Orthorhombic SeTiO4 from first principles

This crystal was derived from TeGeO4 (Cmmm; itself made from GeO2 by substitution) by replacing Ge by Ti, then replacing Te by Se.

Method
VASP relaxed the cell in PBEsol, with PBE PAW potentials (O, Ti_sv, Se), a 520 eV cutoff, Gaussian smearing of 0.1 eV. A copy was also relaxed with the machine-learned potential PET-MAD-S 1.6.

Computing times, on virtual CPUs of a shared server
Method | k-points | One run
PBEsol (VASP) | 9×9×13 | 3.3 min on 2 CPUs
PET-MAD-S 1.6 | n/a | under 1 s on 1 CPU
One run is the wall time to compute the 6-atom cell from scratch, at fixed geometry with those k-points, plus any analysis of its bands, orbitals and charges, which differs between methods.

A machine-learned potential finds that this structure, once disturbed, distorts and gains at least 161 meV per atom. In PBEsol, the valence edge lies off the points of symmetry and was only roughly located, which at times puts the hole mass 10% or more off.

Properties
Property | Method and value
Band gap (eV) | PBEsol gives 0.76
Formation energy (eV/atom) | PBEsol gives −1.807
Volume per atom (Å³) | PBEsol gives 10.92, PET-MAD-S 1.6 gives 10.93
Bulk modulus (GPa) | PET-MAD-S 1.6 gives 162
Harmonic-mean electron mass (m_e) | PBEsol gives 0.352
Harmonic-mean hole mass (m_e) | PBEsol gives 1.63

In PBEsol the gap is indirect; the valence edge is mainly O p; the conduction edge is mainly Ti d and Se p.

Stability
At 0 K, PET-MAD-S 1.6 finds it unstable, with imaginary vibration at the zone centre (down to 418i cm⁻¹).

Structure
data_SeTiO4
_symmetry_space_group_name_H-M 'Cmmm'
_symmetry_Int_Tables_number 65
_cell_length_a 6.563
_cell_length_b 6.611
_cell_length_c 3.021
_cell_angle_alpha 90
_cell_angle_beta 90
_cell_angle_gamma 90
loop_
_atom_site_label
_atom_site_fract_x
_atom_site_fract_y
_atom_site_fract_z
O1 0 0.2974 0
O2 0.1913 0 0.5
Ti1 0 0 0
Se1 0 0.5 0.5

Ti has 6 O at 1.96 to 1.97 Å; Se has 6 O at 2.02 to 2.03 Å.